Relaxed structures: BAs

Hydrostatic pressure was applied to BAs. The atoms and the lattice relaxed at each pressure.

BAs (F-43m), at 3 GPa, relaxed in PBE (VASP):
{"group": "F-43m", "cell": {"a": 4.782}, "sites": [["As", "4a", 0, 0, 0], ["B", "4c", 0.25, 0.25, 0.25]]}

BAs (F-43m), at 6 GPa, relaxed in PBE (VASP):
{"group": "F-43m", "cell": {"a": 4.75}, "sites": [["As", "4a", 0, 0, 0], ["B", "4c", 0.25, 0.25, 0.25]]}

BAs (F-43m), at 9 GPa, relaxed in PBEsol (Quantum ESPRESSO):
{"group": "F-43m", "cell": {"a": 4.691}, "sites": [["As", "4a", 0, 0, 0], ["B", "4c", 0.25, 0.25, 0.25]]}

BAs (F-43m), at 9 GPa, relaxed in PBE (VASP):
{"group": "F-43m", "cell": {"a": 4.721}, "sites": [["As", "4a", 0, 0, 0], ["B", "4c", 0.25, 0.25, 0.25]]}

BAs (F-43m), at 12 GPa, relaxed in PBE (VASP):
{"group": "F-43m", "cell": {"a": 4.694}, "sites": [["As", "4a", 0, 0, 0], ["B", "4c", 0.25, 0.25, 0.25]]}
